Computed properties of RuPtAgAl (P-43m)

RuPtAgAl was built from RuPtAgAl (F-43m; itself made from RuPtAl2 by substitution) by rearranging the Ru and Pt atoms into a pattern of space group P-43m.

Method
PBEsol: plane-wave DFT (VASP), gave the structure
PET-OMat-S: machine-learned potential, relaxed for itself
r2SCAN: meta-GGA DFT (VASP), at the PBEsol geometry

Computing times, on virtual CPUs of a shared AMD EPYC server
Method | k-points | One run
PBEsol (VASP) | 5×5×5 | 3.9 min on 2 CPUs
r2SCAN (VASP) | 5×5×5 | 4.8 min on 6 CPUs
PET-OMat-S | n/a | under 1 s on 1 CPU
One run is the wall time to compute the 16-atom cell from scratch, at fixed geometry with those k-points, plus any analysis of its bands, orbitals and charges, which differs between methods.

A machine-learned potential finds that this structure, once disturbed, distorts and gains at least 10 meV per atom. The density of states is a broadened average over interpolated bands, and can be 20% or more from the value at the Fermi level itself. The spins were started parallel, and another order may lie lower.

Structure
{"space_group": "P-43m (No. 215)", "abc_angstrom": [6.16, 6.16, 6.16], "angles": [90, 90, 90], "sites": [["Al", "4e", 0.252, 0.252, 0.252], ["Ru", "3c", 0, 0.5, 0.5], ["Pt", "1a", 0, 0, 0], ["Ag", "4e", 0.2516, 0.2516, 0.7484], ["Pt", "3d", 0, 0, 0.5], ["Ru", "1b", 0.5, 0.5, 0.5]]}

Stability
At 0 K, PET-OMat-S finds it unstable, with imaginary vibration at the zone centre (down to 44i cm⁻¹). In PBEsol another ordering, of space group F-43m, lies 6 meV/atom lower.

Properties
Property | Method and value
Formation energy (eV/atom) | PBEsol gives −0.144, PET-OMat-S gives −0.143
Spin moment per atom (μB) | PBEsol gives 0.10, r2SCAN gives 0.21
Volume per atom (Å³) | PBEsol gives 14.61, PET-OMat-S gives 15.17
Density of states within 0.4 eV of E_F (states/eV per atom) | PBEsol gives 0.80, r2SCAN gives 0.63

It has no band gap in PBEsol, and the states at the Fermi level are mainly Ru d. With 7×7×7 k-points in place of 5×5×5, PBEsol converged to another spin state.